Computed properties of NiCuAs2 (P-3m1)

NiCuAs2 was built from NiCuSb2 (P-3m1) by replacing Sb by As.

How was it computed?
The geometry is from r2SCAN (our DFT code, 500 eV cutoff) under symmetry constraints. Values from the hybrid HSE06 (our DFT code) and PBEsol (our DFT code) follow a separate relaxation.

Computing times, on virtual CPUs of a shared AMD EPYC server
Method | k-points | One run
r2SCAN (our DFT code) | 11×11×8 | 31 s on 1 CPU
PBEsol (our DFT code) | 11×11×8 | 26 s on 1 CPU
MS2 (VASP) | 11×11×8 | not given
HSE06 (our DFT code) | 9×9×7 | 32 s on 4 CPUs
RPA@r2SCAN (VASP) | n/a | not given
PBEsol+DMFT (w2dynamics) | 16×16×10 | not given
One run is the wall time to compute the 4-atom cell from scratch, at fixed geometry with those k-points, plus any analysis of its bands, orbitals and charges, which differs between methods. The RPA's time for a cell covers about twenty starts of its program, on the primitive cell and several k-meshes, which count as one run. DMFT's k-points and times are for primitive cells, which can have fewer atoms, and one run covers its bands and all the iterations of its loop.

The properties listed below are for a state with no moment on Ni. HSE06 tends to make a metal's bands too wide and its moments too large, so a GGA is often nearer to measurement. The density of states is a broadened average over interpolated bands, and can be 20% or more from the value at the Fermi level itself.

Where are the atoms?
Trigonal, P-3m1 (No. 164), with a = 3.730 Å, c = 4.989 Å
Ni 1a (0, 0, 0)
Cu 1b (0, 0, 1/2)
As 2d (1/3, 2/3, 0.219)

What does the calculation predict?
Property | r2SCAN | HSE06 | PBEsol
Formation energy (eV/atom) | −0.159 | −0.191 | −0.177
Volume per atom (Å³) | 15.03 | 15.12 | 14.74
Bulk modulus (GPa) | n/a | 113 | 129
Density of states at E_F (states/eV per atom) | 0.34 | 0.26 | 0.37
Shear modulus (GPa) | n/a | 26 | 40
Debye temperature from elasticity (K) | n/a | 253 | 311

It has no band gap in r2SCAN, and the states at the Fermi level are mainly As p and Ni d. It has none in HSE06 either. GAM in the program VASP disagrees on the formation energy, giving 0.097 eV/atom. Dynamical mean-field theory (PBEsol+DMFT in w2dynamics; U = 8.5 eV and J = 0.93 eV on Ni d; a static U of 2 eV on As p) describes the paramagnet at 600 K. Such results depend on U and J, and some true Mott insulators stay metals. The paramagnet is a Fermi liquid. It has a mass enhancement of 1.1 and no large unscreened d moment.

What is known of its stability?
At 0 K, r2SCAN finds no imaginary vibration at the zone centre. The RPA's numerical error is about 5 meV per atom in a crystal with a clear gap and 15 in one without, or at times three times that, so it doesn't resolve smaller differences. Its formation energies count from magnetic elements whose own energies can be 0.1 to 0.2 eV per atom off. In RPA@r2SCAN (VASP), at the r2SCAN geometry, this crystal's formation energy from the elements is −0.152 eV/atom.